Orthorhombic NiZnGe from first principles

NiZnGe was derived from NiZnGa (Imma) by replacing Ga by Ge.

r2SCAN: meta-GGA DFT (our DFT code), gave the structure
HSE06: hybrid DFT (our DFT code), relaxed for itself
PBEsol: plane-wave DFT (our DFT code), relaxed for itself
PET-OMat-S: machine-learned potential, relaxed for itself

Computing times, on virtual CPUs of a shared AMD EPYC server
Method | k-points | One run
r2SCAN (our DFT code) | 10×10×10 | 86 s on 1 CPU
r2SCAN (VASP) | 10×10×10 | not given
PBEsol (our DFT code) | 10×10×10 | 58 s on 1 CPU
r2SCAN (our DFT code, second run) | 10×10×10 | 63 s on 1 CPU
HSE06 (our DFT code) | 8×8×8 | 54 s on 6 CPUs
PET-OMat-S | n/a | under 1 s on 1 CPU
PBEsol+DMFT (w2dynamics) | 10×10×10 | not given
One run is the wall time to compute the 6-atom cell from scratch, at fixed geometry with those k-points, plus any analysis of its bands, orbitals and charges, which differs between methods. DMFT's k-points and times are for primitive cells, which can have fewer atoms, and one run covers its bands and all the iterations of its loop.

A machine-learned potential finds that this structure, once disturbed, distorts and gains at least 22 meV per atom. The properties listed below are for a state with no moment on Ni. HSE06 tends to make a metal's bands too wide and its moments too large, so a GGA is often nearer to measurement. The density of states is a broadened average over interpolated bands, and can be 20% or more from the value at the Fermi level itself.

The crystal is orthorhombic (Imma). Its primitive cell in extended XYZ format, in Å:
6
Lattice="-2.6478 2.8588 2.9317 2.6478 -2.8588 2.9317 2.6478 2.8588 -2.9317" pbc="T T T"
Ni 1.324 -1.429 1.466
Ni 1.324 1.429 -1.466
Zn 0 2.859 0
Zn 0 0 0
Ge 2.648 0 0
Ge 0 0 2.932

Formation energy (eV/atom): r2SCAN gives −0.085, HSE06 gives −0.119, PBEsol gives −0.136, PET-OMat-S gives −0.107
Volume per atom (Å³): r2SCAN gives 14.79, HSE06 gives 14.89, PBEsol gives 14.66, PET-OMat-S gives 15.37
Bulk modulus (GPa): PBEsol gives 118, PET-OMat-S gives 100
Density of states at E_F (states/eV per atom): r2SCAN gives 0.50, HSE06 gives 0.41, PBEsol gives 0.52
Shear modulus (GPa): PBEsol gives 47, PET-OMat-S gives 41
Debye temperature from elasticity (K): PBEsol gives 344, PET-OMat-S gives 323
Highest phonon at Γ (cm⁻¹): PBEsol gives 311, PET-OMat-S gives 290

It has no band gap in r2SCAN. It has none in HSE06 either. Dynamical mean-field theory (PBEsol+DMFT in w2dynamics; U = 8.5 eV and J = 0.93 eV on Ni d) describes the paramagnet at 600 K. Such results depend on U and J. The paramagnet is a Fermi liquid. It has a mass enhancement of 1.1 and no large unscreened d moment.

At 0 K, PBEsol finds it unstable, with imaginary vibration at the zone centre (down to 85i cm⁻¹).